Relaxed structures: Pb3Cd2SeTe4

In Pb3Cd2SeTe4, every Cd atom was replaced by Sn or Hg. Each began in the structure of Pb3Cd2SeTe4, and the atoms and the lattice relaxed within its symmetry.

Pb3Cd2SeTe4 (R-3m), relaxed in r2SCAN (our DFT code):
{"group": "R-3m", "cell": {"a": 4.446, "c": 54.244}, "sites": [["Cd", "6c", 0, 0, 0.0993], ["Pb", "3b", 0, 0, 0.5], ["Pb", "6c", 0, 0, 0.3016], ["Se", "3a", 0, 0, 0], ["Te", "6c", 0, 0, 0.2032], ["Te", "6c", 0, 0, 0.402]]}

Pb3Cd2SeTe4 (R-3m), relaxed in optB88-vdW (VASP):
{"group": "R-3m", "cell": {"a": 4.466, "c": 54.343}, "sites": [["Cd", "6c", 0, 0, 0.0993], ["Pb", "3b", 0, 0, 0.5], ["Pb", "6c", 0, 0, 0.3017], ["Se", "3a", 0, 0, 0], ["Te", "6c", 0, 0, 0.2032], ["Te", "6c", 0, 0, 0.4019]]}

Pb3Cd2SeTe4 (R-3m), relaxed in TM (VASP):
{"group": "R-3m", "cell": {"a": 4.405, "c": 53.563}, "sites": [["Cd", "6c", 0, 0, 0.0994], ["Pb", "3b", 0, 0, 0.5], ["Pb", "6c", 0, 0, 0.3015], ["Se", "3a", 0, 0, 0], ["Te", "6c", 0, 0, 0.2034], ["Te", "6c", 0, 0, 0.4023]]}

Pb3Cd2SeTe4 (R-3m), relaxed in SCAN (VASP):
{"group": "R-3m", "cell": {"a": 4.427, "c": 53.917}, "sites": [["Cd", "6c", 0, 0, 0.0996], ["Pb", "3b", 0, 0, 0.5], ["Pb", "6c", 0, 0, 0.3015], ["Se", "3a", 0, 0, 0], ["Te", "6c", 0, 0, 0.2031], ["Te", "6c", 0, 0, 0.4021]]}

Pb3Cd2SeTe4 (R-3m), relaxed in PBEsol0 (our DFT code):
{"group": "R-3m", "cell": {"a": 4.384, "c": 53.359}, "sites": [["Cd", "6c", 0, 0, 0.0994], ["Pb", "3b", 0, 0, 0.5], ["Pb", "6c", 0, 0, 0.3015], ["Se", "3a", 0, 0, 0], ["Te", "6c", 0, 0, 0.2033], ["Te", "6c", 0, 0, 0.4022]]}

Pb3Cd2SeTe4 (R-3m), relaxed in LDA (CP2K):
{"group": "R-3m", "cell": {"a": 4.354, "c": 52.594}, "sites": [["Cd", "6c", 0, 0, 0.0992], ["Pb", "3b", 0, 0, 0.5], ["Pb", "6c", 0, 0, 0.302], ["Se", "3a", 0, 0, 0], ["Te", "6c", 0, 0, 0.2031], ["Te", "6c", 0, 0, 0.4016]]}

Pb3Sn2SeTe4 (R-3m), relaxed in PBEsol (our DFT code):
{"group": "R-3m", "cell": {"a": 4.463, "c": 54.678}, "sites": [["Pb", "3b", 0, 0, 0.5], ["Pb", "6c", 0, 0, 0.3028], ["Se", "3a", 0, 0, 0], ["Sn", "6c", 0, 0, 0.0987], ["Te", "6c", 0, 0, 0.2017], ["Te", "6c", 0, 0, 0.3992]]}

Pb3Sn2SeTe4 (R-3m), relaxed in optB88-vdW (VASP):
{"group": "R-3m", "cell": {"a": 4.542, "c": 55.625}, "sites": [["Pb", "3b", 0, 0, 0.5], ["Pb", "6c", 0, 0, 0.3029], ["Se", "3a", 0, 0, 0], ["Sn", "6c", 0, 0, 0.0986], ["Te", "6c", 0, 0, 0.2016], ["Te", "6c", 0, 0, 0.399]]}

Pb3Sn2SeTe4 (R-3m), relaxed in TM (VASP):
{"group": "R-3m", "cell": {"a": 4.471, "c": 54.866}, "sites": [["Pb", "3b", 0, 0, 0.5], ["Pb", "6c", 0, 0, 0.3026], ["Se", "3a", 0, 0, 0], ["Sn", "6c", 0, 0, 0.0987], ["Te", "6c", 0, 0, 0.2019], ["Te", "6c", 0, 0, 0.3994]]}

Pb3Sn2SeTe4 (R-3m), relaxed in SCAN (VASP):
{"group": "R-3m", "cell": {"a": 4.503, "c": 55.134}, "sites": [["Pb", "3b", 0, 0, 0.5], ["Pb", "6c", 0, 0, 0.3027], ["Se", "3a", 0, 0, 0], ["Sn", "6c", 0, 0, 0.0987], ["Te", "6c", 0, 0, 0.2017], ["Te", "6c", 0, 0, 0.3991]]}

Pb3Sn2SeTe4 (R-3m), relaxed in PBEsol0 (our DFT code):
{"group": "R-3m", "cell": {"a": 4.458, "c": 54.637}, "sites": [["Pb", "3b", 0, 0, 0.5], ["Pb", "6c", 0, 0, 0.3027], ["Se", "3a", 0, 0, 0], ["Sn", "6c", 0, 0, 0.0987], ["Te", "6c", 0, 0, 0.2017], ["Te", "6c", 0, 0, 0.3992]]}

Pb3Sn2SeTe4 (R-3m), relaxed in LDA (CP2K):
{"group": "R-3m", "cell": {"a": 4.415, "c": 54.029}, "sites": [["Pb", "3b", 0, 0, 0.5], ["Pb", "6c", 0, 0, 0.3031], ["Se", "3a", 0, 0, 0], ["Sn", "6c", 0, 0, 0.0985], ["Te", "6c", 0, 0, 0.2015], ["Te", "6c", 0, 0, 0.3986]]}

Pb3Hg2SeTe4 (R-3m), unstable to distortion according to a learned potential, relaxed in PBEsol (our DFT code):
{"group": "R-3m", "cell": {"a": 4.412, "c": 52.878}, "sites": [["Hg", "6c", 0, 0, 0.0994], ["Pb", "3b", 0, 0, 0.5], ["Pb", "6c", 0, 0, 0.3017], ["Se", "3a", 0, 0, 0], ["Te", "6c", 0, 0, 0.2026], ["Te", "6c", 0, 0, 0.4018]]}

Pb3Hg2SeTe4 (R-3m), unstable to distortion according to a learned potential, relaxed in optB88-vdW (VASP):
{"group": "R-3m", "cell": {"a": 4.495, "c": 54.062}, "sites": [["Hg", "6c", 0, 0, 0.0992], ["Pb", "3b", 0, 0, 0.5], ["Pb", "6c", 0, 0, 0.3018], ["Se", "3a", 0, 0, 0], ["Te", "6c", 0, 0, 0.2022], ["Te", "6c", 0, 0, 0.4011]]}

Pb3Hg2SeTe4 (R-3m), unstable to distortion according to a learned potential, relaxed in TM (VASP):
{"group": "R-3m", "cell": {"a": 4.435, "c": 52.986}, "sites": [["Hg", "6c", 0, 0, 0.0995], ["Pb", "3b", 0, 0, 0.5], ["Pb", "6c", 0, 0, 0.3016], ["Se", "3a", 0, 0, 0], ["Te", "6c", 0, 0, 0.2026], ["Te", "6c", 0, 0, 0.4018]]}

Pb3Hg2SeTe4 (R-3m), unstable to distortion according to a learned potential, relaxed in SCAN (VASP):
{"group": "R-3m", "cell": {"a": 4.435, "c": 53.45}, "sites": [["Hg", "6c", 0, 0, 0.0995], ["Pb", "3b", 0, 0, 0.5], ["Pb", "6c", 0, 0, 0.3015], ["Se", "3a", 0, 0, 0], ["Te", "6c", 0, 0, 0.2024], ["Te", "6c", 0, 0, 0.4018]]}

Pb3Hg2SeTe4 (R-3m), unstable to distortion according to a learned potential, relaxed in PBEsol0 (our DFT code):
{"group": "R-3m", "cell": {"a": 4.394, "c": 53.201}, "sites": [["Hg", "6c", 0, 0, 0.0994], ["Pb", "3b", 0, 0, 0.5], ["Pb", "6c", 0, 0, 0.3015], ["Se", "3a", 0, 0, 0], ["Te", "6c", 0, 0, 0.2029], ["Te", "6c", 0, 0, 0.4019]]}

Pb3Hg2SeTe4 (R-3m), unstable to distortion according to a learned potential, relaxed in LDA (CP2K):
{"group": "R-3m", "cell": {"a": 4.371, "c": 52.131}, "sites": [["Hg", "6c", 0, 0, 0.0992], ["Pb", "3b", 0, 0, 0.5], ["Pb", "6c", 0, 0, 0.302], ["Se", "3a", 0, 0, 0], ["Te", "6c", 0, 0, 0.2022], ["Te", "6c", 0, 0, 0.4011]]}
